Relaxed structures: Si7C3Ge4

The amount of P in Si7C3Ge4 was varied, by putting it in place of one Ge atom (next to 4 Si) in cells of 42 and 14 atoms. In each cell the atoms and the lattice relaxed.

P substituting for Ge (next to 4 Si) in Si7C3Ge4 (R3m), 8.33% P, relaxed in PBEsol:
42
Lattice="0.0001 6.1343 -0.0016 5.3123 3.0672 -0.0004 -0.0017 2.0504 -21.1165" pbc="T T T"
C 1.768 3.074 -21.044
C 3.539 6.141 -21.045
C 5.31 9.209 -21.041
Ge 3.536 4.098 -20.374
Ge 1.771 7.165 -20.375
Ge 5.31 7.16 -20.375
Ge -0.002 4.085 -17.934
Ge 3.53 4.102 -17.933
Ge 1.779 7.169 -17.934
Si 1.753 5.128 -16.902
Si 5.31 5.101 -16.902
Si 3.555 8.195 -16.903
Si -0.002 2.008 -14.581
Si 1.733 5.137 -14.581
Si 3.576 8.204 -14.582
P 5.311 9.206 -13.626
Ge 1.769 3.072 -13.548
Ge 3.54 6.139 -13.548
Si 0.001 6.135 -11.299
Si 1.771 3.068 -11.19
Si 3.542 6.136 -11.191
Si 0 4.113 -10.287
Si 3.562 4.079 -10.288
Si 1.751 7.146 -10.288
Si 0 4.102 -7.956
Si 3.553 4.083 -7.957
Si 1.76 7.151 -7.957
Si 0 2.053 -7.012
Si 1.779 5.108 -7.013
Si 3.534 8.175 -7.013
Ge 0 2.047 -4.611
Ge 1.772 5.111 -4.612
Ge 3.54 8.178 -4.613
C 1.77 3.068 -3.991
C 0 6.134 -3.995
C 3.542 6.135 -3.992
Si 1.771 3.068 -2.116
Si 0 6.135 -2.118
Si 3.541 6.135 -2.117
C 0 4.09 -1.491
C 3.541 4.09 -1.494
C 1.77 7.157 -1.495

P substituting for Ge (next to 4 Si) in Si7C3Ge4 (R3m), 25% P, relaxed in PBEsol:
14
Lattice="1.7418 3.0165 0.0002 -1.7415 3.0163 0 -1.7406 1.0059 21.2259" pbc="T T T"
C -0.006 4.018 0.063
Ge -0.006 2.007 0.73
Ge -0.005 2.008 3.173
Si -1.746 3.014 4.283
Si -1.723 3.027 6.583
P 0.019 4.032 7.633
Si 0.003 4.024 9.906
Si -1.739 5.029 10.884
Si -1.74 5.028 13.205
Si -1.741 3.017 14.195
Ge -1.745 3.014 16.596
C -0.004 4.02 17.217
Si -0.004 4.019 19.095
C -1.746 5.025 19.714
